Relaxed structures: AlBN2

In AlBN2, every Al atom was replaced by Sc, In or Sb. Each began in the structure of AlBN2, and the atoms and the lattice relaxed within its symmetry.

AlBN2 (Cm), unstable to distortion according to a learned potential, relaxed in rVV10:
{"group": "Cm", "cell": {"a": 22.038, "b": 2.695, "c": 4.602, "beta": 91.38}, "sites": [["Al", "2a", 0.0868, 0.5, 0.3229], ["Al", "2a", 0.1664, 0, 0.9259], ["Al", "2a", 0.2185, 0.5, 0.4317], ["Al", "2a", 0.4547, 0, 0.4721], ["B", "2a", 0.0523, 0, 0.7731], ["B", "2a", 0.3178, 0, 0.7668], ["B", "2a", 0.3358, 0.5, 0.2662], ["B", "2a", 0.4254, 0.5, 0.993], ["N", "2a", 0.0301, 0, 0.4714], ["N", "2a", 0.0719, 0.5, 0.9085], ["N", "2a", 0.1537, 0, 0.3262], ["N", "2a", 0.2097, 0.5, 0.8219], ["N", "2a", 0.3037, 0, 0.428], ["N", "2a", 0.3255, 0.5, 0.9173], ["N", "2a", 0.406, 0.5, 0.3059], ["N", "2a", 0.4418, 0, 0.869]]}

SbBN2 (Cm), held on the lattice of AlBN2, relaxed in rVV10 (doubtful: the result may have an error that comes from the set-up or the analysis):
{"group": "Cm", "cell": {"a": 22.037, "b": 2.695, "c": 4.602, "beta": 91.38}, "sites": [["B", "2a", 0.0203, 0, 0.9383], ["B", "2a", 0.3389, 0, 0.7836], ["B", "2a", 0.3486, 0.5, 0.3178], ["B", "2a", 0.4048, 0.5, 0.9599], ["N", "2a", 0.0103, 0.5, 0.0771], ["N", "2a", 0.0232, 0, 0.6327], ["N", "2a", 0.176, 0, 0.2247], ["N", "2a", 0.2233, 0.5, 0.7305], ["N", "2a", 0.3286, 0, 0.4653], ["N", "2a", 0.334, 0.5, 0.956], ["N", "2a", 0.4133, 0, 0.8129], ["N", "2a", 0.4147, 0.5, 0.2762], ["Sb", "2a", 0.099, 0.5, 0.2868], ["Sb", "2a", 0.1548, 0, 0.7808], ["Sb", "2a", 0.2432, 0.5, 0.2889], ["Sb", "2a", 0.4669, 0, 0.4686]]}
